Relaxed structures: Ti3Ni2Si4

In Ti3Ni2Si4, one Ni atom in 8 was replaced by Fe, Co or Ag. All runs used one cell of 36 atoms, in which the atoms and the lattice relaxed.

Ti3Ni2Si4 (C2/m), relaxed in HSE06:
{"group": "C2/m", "cell": {"a": 9.202, "b": 3.837, "c": 7.333, "beta": 111.32}, "sites": [["Ni", "4i", 0.1661, 0.5, 0.3316], ["Si", "4i", 0.0889, 0, 0.4121], ["Si", "4i", 0.218, 0.5, 0.0666], ["Ti", "2a", 0, 0, 0], ["Ti", "4i", 0.1336, 0.5, 0.6909]]}

Fe substituting for Ni in Ti3Ni2Si4 (C2/m), 1 in 8, relaxed in r2SCAN:
36
Lattice="0 7.6066 0 2.6701 3.8033 -6.7722 -9.4298 0 -0.1461" pbc="T T T"
Ti -6.765 7.607 -6.897
Si -4.908 5.714 -6.412
Si -0.187 7.607 -6.351
Si -4.908 9.499 -6.412
Si -0.209 3.803 -6.345
Ti -4.089 3.803 -4.756
Ti -4.04 7.607 -4.791
Ti 0.636 5.714 -4.698
Ti 0.636 9.499 -4.698
Ni -1.303 3.803 -4.457
Ni -5.991 5.691 -4.491
Ni -1.278 7.607 -4.476
Ni -5.991 9.522 -4.491
Si -7.102 3.803 -4.195
Si -2.333 5.713 -4.085
Si -7.053 7.607 -4.149
Si -2.333 9.501 -4.085
Si -4.396 1.895 -2.806
Si -4.396 5.711 -2.806
Si 0.303 7.607 -2.755
Si 0.272 3.803 -2.749
Fe -5.474 3.803 -2.579
Ni -5.464 7.607 -2.458
Ni -0.753 1.893 -2.358
Ni -0.753 5.713 -2.358
Ti -7.393 1.941 -2.216
Ti -7.393 5.665 -2.216
Ti -2.681 3.803 -2.13
Ti -2.7 7.607 -2.137
Si -6.533 3.803 -0.604
Si -6.584 7.607 -0.581
Si -1.863 1.899 -0.488
Si -1.863 5.707 -0.488
Ti -4.728 1.919 -0.111
Ti -4.728 5.688 -0.111
Ti -0.002 7.607 -0.013

Fe substituting for Ni in Ti3Ni2Si4 (C2/m), 1 in 8, relaxed in PBEsol:
36
Lattice="0 7.6313 0 2.6969 3.8156 -6.7534 -9.3227 0 -0.0661" pbc="T T T"
Ti -6.63 7.631 -6.799
Si -0.148 3.816 -6.315
Si -4.796 5.733 -6.338
Si -0.128 7.631 -6.319
Si -4.796 9.529 -6.338
Ti -4.024 3.816 -4.688
Ti 0.638 5.734 -4.666
Ti -3.98 7.631 -4.719
Ti 0.638 9.529 -4.666
Ni -1.281 3.816 -4.462
Ni -1.258 7.631 -4.472
Ni -5.908 5.706 -4.439
Ni -5.908 9.557 -4.439
Si -7.001 3.816 -4.123
Si -6.936 7.631 -4.07
Si -2.271 5.73 -4.04
Si -2.271 9.533 -4.04
Si -4.321 1.903 -2.743
Si 0.285 3.816 -2.735
Si -4.321 5.728 -2.743
Si 0.321 7.631 -2.74
Fe -5.383 3.816 -2.506
Ni -5.355 7.631 -2.365
Ni -0.697 1.899 -2.301
Ni -0.697 5.733 -2.301
Ti -7.267 1.942 -2.15
Ti -2.61 3.816 -2.103
Ti -7.267 5.689 -2.15
Ti -2.62 7.631 -2.11
Si -1.838 1.907 -0.459
Si -6.454 3.816 -0.545
Si -1.838 5.724 -0.459
Si -6.505 7.631 -0.514
Ti -4.668 1.926 -0.062
Ti -4.668 5.706 -0.062
Ti -0.004 7.631 -0.011

Fe substituting for Ni in Ti3Ni2Si4 (C2/m), 1 in 8, relaxed in HSE06:
36
Lattice="0 7.6054 0 2.6568 3.8027 -6.7612 -9.3511 0 -0.1333" pbc="T T T"
Ti -6.695 7.605 -6.871
Si -4.863 5.719 -6.392
Si -4.863 9.492 -6.392
Si -0.2 3.803 -6.338
Si -0.177 7.605 -6.346
Ti -4.001 7.605 -4.776
Ti -4.073 3.803 -4.73
Ti 0.624 5.721 -4.693
Ti 0.624 9.49 -4.693
Ni -1.303 3.803 -4.473
Ni -5.94 5.682 -4.482
Ni -1.273 7.605 -4.497
Ni -5.94 9.529 -4.482
Si -7.046 3.803 -4.186
Si -2.298 5.714 -4.066
Si -6.973 7.605 -4.119
Si -2.298 9.497 -4.066
Si -4.359 1.887 -2.792
Si 0.262 3.803 -2.751
Si -4.359 5.719 -2.792
Si 0.294 7.605 -2.758
Fe -5.409 3.803 -2.572
Ni -5.408 7.605 -2.408
Ni -0.733 1.892 -2.328
Ni -0.733 5.713 -2.328
Ti -7.313 1.956 -2.198
Ti -7.313 5.649 -2.198
Ti -2.649 3.803 -2.126
Ti -2.662 7.605 -2.133
Si -6.46 3.803 -0.592
Si -6.538 7.605 -0.567
Si -1.846 1.9 -0.481
Si -1.846 5.705 -0.481
Ti -4.69 1.919 -0.112
Ti -4.69 5.687 -0.112
Ti -0.008 7.605 -0.008

Co substituting for Ni in Ti3Ni2Si4 (C2/m), 1 in 8, relaxed in r2SCAN:
36
Lattice="0 7.62 0 2.6709 3.81 -6.7821 -9.3906 0 -0.1281" pbc="T T T"
Ti -6.718 7.62 -6.902
Si -0.184 3.81 -6.351
Si -4.864 5.724 -6.413
Si -0.172 7.62 -6.353
Si -4.864 9.516 -6.413
Ti -4.063 3.81 -4.766
Ti -4.036 7.62 -4.785
Ti 0.635 5.718 -4.704
Ti 0.635 9.522 -4.704
Ni -1.297 3.81 -4.474
Ni -5.976 5.705 -4.517
Ni -1.285 7.62 -4.484
Ni -5.976 9.535 -4.517
Si -7.045 3.81 -4.159
Si -2.321 5.719 -4.077
Si -7.014 7.62 -4.139
Si -2.321 9.521 -4.077
Si -4.387 1.904 -2.813
Si 0.286 3.81 -2.759
Si -4.387 5.716 -2.813
Si 0.297 7.62 -2.765
Co -5.435 3.81 -2.519
Ni -0.735 1.901 -2.352
Ni -0.735 5.719 -2.352
Ni -5.428 7.62 -2.432
Ti -7.359 1.917 -2.203
Ti -7.359 5.703 -2.203
Ti -2.66 3.81 -2.128
Ti -2.672 7.62 -2.132
Si -6.522 3.81 -0.593
Si -6.552 7.62 -0.562
Si -1.854 1.904 -0.485
Si -1.854 5.716 -0.485
Ti -4.701 1.918 -0.085
Ti -4.701 5.702 -0.085
Ti -9.388 7.62 -0.132

Co substituting for Ni in Ti3Ni2Si4 (C2/m), 1 in 8, relaxed in PBEsol:
36
Lattice="0 7.7011 0 2.7325 3.8506 -6.7997 -9.1823 0 0.0389" pbc="T T T"
Ti 2.73 3.851 -6.792
Si -0.045 3.851 -6.335
Si -4.625 5.783 -6.326
Si -0.03 7.701 -6.333
Si -4.625 9.619 -6.326
Ti -3.952 3.851 -4.657
Ti 0.648 5.775 -4.67
Ti -3.935 7.701 -4.664
Ti 0.648 9.627 -4.67
Ni -1.255 3.851 -4.531
Ni -5.842 5.776 -4.529
Ni -1.249 7.701 -4.54
Ni -5.842 9.626 -4.529
Si -6.773 3.851 -3.979
Si -2.178 5.778 -3.996
Si -6.757 7.701 -3.971
Si -2.178 9.625 -3.996
Si -4.281 1.925 -2.76
Si 0.308 3.851 -2.775
Si -4.281 5.777 -2.76
Si 0.316 7.701 -2.777
Co -5.208 3.851 -2.271
Ni -0.612 1.923 -2.234
Ni -0.612 5.778 -2.234
Ni -5.197 7.701 -2.21
Ti -7.09 1.937 -2.084
Ti -2.525 3.851 -2.09
Ti -7.09 5.764 -2.084
Ti -2.513 7.701 -2.096
Si -1.82 1.925 -0.433
Si -6.383 3.851 -0.44
Si -1.82 5.776 -0.433
Si -6.41 7.701 -0.417
Ti -4.587 1.937 0.004
Ti -9.178 3.851 0.037
Ti -4.587 5.764 0.004

Co substituting for Ni in Ti3Ni2Si4 (C2/m), 1 in 8, relaxed in HSE06:
36
Lattice="0 7.6802 0 2.6796 3.8401 -6.8107 -9.205 0 -0.0435" pbc="T T T"
Ti -6.525 3.84 -6.842
Si -0.108 3.84 -6.358
Si -4.693 5.77 -6.4
Si -0.08 7.68 -6.354
Si -4.693 9.591 -6.4
Ti -3.999 3.84 -4.732
Ti 0.624 5.755 -4.698
Ti -3.972 7.68 -4.739
Ti 0.624 9.606 -4.698
Ni -5.887 5.769 -4.599
Ni -1.274 7.68 -4.55
Ni -5.887 9.591 -4.599
Ni -1.279 3.84 -4.525
Si -6.802 3.84 -4.04
Si -2.222 5.763 -4.03
Si -6.812 7.68 -4.047
Si -2.222 9.598 -4.03
Si -4.329 1.919 -2.828
Si 0.29 3.84 -2.786
Si -4.329 5.761 -2.828
Si 0.289 7.68 -2.792
Ni -0.653 1.918 -2.277
Co -5.229 3.84 -2.33
Ni -0.653 5.762 -2.277
Ni -5.253 7.68 -2.295
Ti -7.136 1.94 -2.147
Ti -2.574 3.84 -2.102
Ti -7.136 5.741 -2.147
Ti -2.56 7.68 -2.117
Si -1.827 1.918 -0.458
Si -6.389 3.84 -0.507
Si -1.827 5.762 -0.458
Si -6.425 7.68 -0.485
Ti -9.196 3.84 -0.059
Ti -4.598 1.934 -0.038
Ti -4.598 5.747 -0.038

Ag substituting for Ni in Ti3Ni2Si4 (C2/m), 1 in 8, relaxed in r2SCAN:
36
Lattice="0 7.6821 0 2.74 3.8411 -6.8798 -9.3782 0 -0.0298" pbc="T T T"
Ti -1.968 5.72 -6.861
Ti -1.968 9.645 -6.861
Ti 2.698 7.682 -6.847
Si -0.112 7.682 -6.478
Si -0.076 3.841 -6.445
Si -4.818 5.726 -6.402
Si -4.818 9.638 -6.402
Ti -3.972 3.841 -4.776
Ti 0.657 5.787 -4.779
Ti -4.004 7.682 -4.773
Ti 0.657 9.578 -4.779
Ni -1.26 3.841 -4.625
Ni -1.274 7.682 -4.648
Ni -5.951 5.751 -4.53
Ni -5.951 9.613 -4.53
Si -7.03 3.841 -4.181
Si -2.202 5.766 -4.084
Si -6.955 7.682 -4.08
Si -2.202 9.598 -4.084
Si -4.278 1.822 -2.888
Si -4.278 5.86 -2.888
Si 0.276 7.682 -2.862
Si 0.302 3.841 -2.848
Ni -0.66 1.926 -2.294
Ni -0.66 5.756 -2.294
Ni -5.392 7.682 -2.33
Ag -5.32 3.841 -2.244
Ti -2.519 3.841 -2.171
Ti -7.374 1.883 -2.127
Ti -7.374 5.8 -2.127
Ti -2.558 7.682 -2.144
Si -1.856 1.921 -0.47
Si -1.856 5.761 -0.47
Si -6.559 7.682 -0.481
Si -6.709 3.841 -0.394
Ti -0.007 7.682 -0.026

Ag substituting for Ni in Ti3Ni2Si4 (C2/m), 1 in 8, relaxed in PBEsol:
36
Lattice="0 7.7117 0 2.7731 3.8559 -6.8574 -9.2654 0 0.0604" pbc="T T T"
Ti -1.882 5.738 -6.794
Ti 2.731 7.712 -6.818
Ti -1.882 9.685 -6.794
Si -0.009 3.856 -6.403
Si -0.051 7.712 -6.439
Si -4.695 5.75 -6.324
Si -4.695 9.673 -6.324
Ti -3.918 3.856 -4.691
Ti 0.665 5.813 -4.739
Ti -3.946 7.712 -4.688
Ti 0.665 9.611 -4.739
Ni -1.229 3.856 -4.611
Ni -1.249 7.712 -4.633
Ni -5.869 5.774 -4.485
Ni -5.869 9.65 -4.485
Si -6.901 3.856 -4.088
Si -2.134 5.787 -4.032
Si -6.823 7.712 -3.982
Si -2.134 9.637 -4.032
Si -4.213 1.831 -2.826
Si 0.328 3.856 -2.828
Si -4.213 5.88 -2.826
Si 0.298 7.712 -2.843
Ni -0.597 1.932 -2.236
Ni -0.597 5.78 -2.236
Ni -5.27 7.712 -2.215
Ti -7.222 1.894 -2.057
Ag -5.195 3.856 -2.136
Ti -2.43 3.856 -2.144
Ti -7.222 5.818 -2.057
Ti -2.48 7.712 -2.117
Si -1.836 1.928 -0.444
Si -1.836 5.783 -0.444
Si -6.483 7.712 -0.406
Si -6.623 3.856 -0.326
Ti -0.006 7.712 -0.021

Ag substituting for Ni in Ti3Ni2Si4 (C2/m), 1 in 8, relaxed in HSE06:
36
Lattice="0 7.6725 0 2.7294 3.8363 -6.8683 -9.3208 0 -0.0213" pbc="T T T"
Ti -1.954 5.717 -6.849
Ti 2.686 7.673 -6.833
Ti -1.954 9.628 -6.849
Si -0.108 7.673 -6.464
Si -0.073 3.836 -6.432
Si -4.784 5.719 -6.385
Si -4.784 9.626 -6.385
Ti -3.956 3.836 -4.763
Ti 0.652 5.782 -4.774
Ti -3.988 7.673 -4.763
Ti 0.652 9.563 -4.774
Ni -1.257 3.836 -4.627
Ni -1.272 7.673 -4.645
Ni -5.921 5.741 -4.529
Ni -5.921 9.604 -4.529
Si -6.985 3.836 -4.163
Si -2.178 5.758 -4.067
Si -6.898 7.673 -4.052
Si -2.178 9.587 -4.067
Si -4.257 1.815 -2.89
Si 0.297 3.836 -2.851
Si -4.257 5.857 -2.89
Si 0.277 7.672 -2.862
Ni -0.643 1.922 -2.281
Ni -0.643 5.751 -2.281
Ni -5.342 7.673 -2.295
Ag -5.269 3.836 -2.221
Ti -2.491 3.836 -2.163
Ti -7.311 1.884 -2.112
Ti -7.311 5.788 -2.112
Ti -2.535 7.672 -2.136
Si -1.845 1.918 -0.471
Si -1.845 5.755 -0.471
Si -6.519 7.673 -0.469
Si -6.67 3.836 -0.386
Ti -0.009 7.673 -0.02
